Cs3KH4 (Cmmm)

Cs3KH4 was built from Rb3KH4 (Cmmm) by replacing Rb by Cs.

How was it computed?
Structure relaxed by r2SCAN in our DFT code. Relaxed separately: the hybrid HSE06 (VASP), PBEsol (our DFT code) and the machine-learned potential PET-OMat-S.

Computing times, on virtual CPUs of a shared AMD EPYC server
Method | k-points | One run
r2SCAN (our DFT code) | 4×4×6 | 37 s on 1 CPU
PBEsol (our DFT code) | 4×4×6 | 17 s on 1 CPU
OFR2 (VASP) | 4×4×6 | not given
r2SCAN+D3(BJ) (VASP) | 4×4×6 | not given
HSE06 (VASP) | 2×2×4 | not given
HSEsol (VASP) | 2×2×4 | not given
PET-OMat-S | n/a | under 1 s on 1 CPU
One run is the wall time to compute the 8-atom cell from scratch, at fixed geometry with those k-points, plus any analysis of its bands, orbitals and charges, which differs between methods. Semilocal runs correct the energies, forces and stresses of HSE06 (VASP) and HSEsol (VASP) for a coarse k-mesh, and a single run's time leaves them out.

The HSE06 k-mesh is coarse, which can put its gap about 0.05 eV off.

What does the calculation predict?
Property | Method and value
Band gap (eV) | r2SCAN gives 2.48, HSE06 gives 3.10, PBEsol gives 1.88
Formation energy (eV/atom) | r2SCAN gives −0.253, HSE06 gives −0.176, PBEsol gives −0.191, PET-OMat-S gives −0.176
Volume per atom (Å³) | r2SCAN gives 30.04, HSE06 gives 30.39, PBEsol gives 28.53, PET-OMat-S gives 30.79
Mean static permittivity | r2SCAN gives 10.0, PBEsol gives 11.1
Bulk modulus (GPa) | HSE06 gives 10, PBEsol gives 11, PET-OMat-S gives 9
Harmonic-mean electron mass (m_e) | r2SCAN gives 0.500, HSE06 gives 0.486, PBEsol gives 0.472

In r2SCAN the gap is nearly direct; the valence edge is mainly H s; the conduction edge is mainly Cs s and K s.

What is known of its stability?
At 0 K, r2SCAN finds no imaginary vibration at the zone centre, though local-orbital LDA in the program CP2K finds it unstable, with imaginary vibration at the zone centre (down to 40i cm⁻¹).

Where are the atoms?
data_Cs3KH4
_symmetry_space_group_name_H-M 'Cmmm'
_symmetry_Int_Tables_number 65
_cell_length_a 8.824
_cell_length_b 12.438
_cell_length_c 4.379
_cell_angle_alpha 90
_cell_angle_beta 90
_cell_angle_gamma 90
loop_
_atom_site_label
_atom_site_fract_x
_atom_site_fract_y
_atom_site_fract_z
H1 0.267 0 0.5
H2 0 0.26 0
K1 0 0.5 0
Cs1 0 0 0
Cs2 0.25 0.25 0.5

Cs has 6 H at 3.11 to 3.23 Å; K has 6 H at 2.98 to 3.00 Å.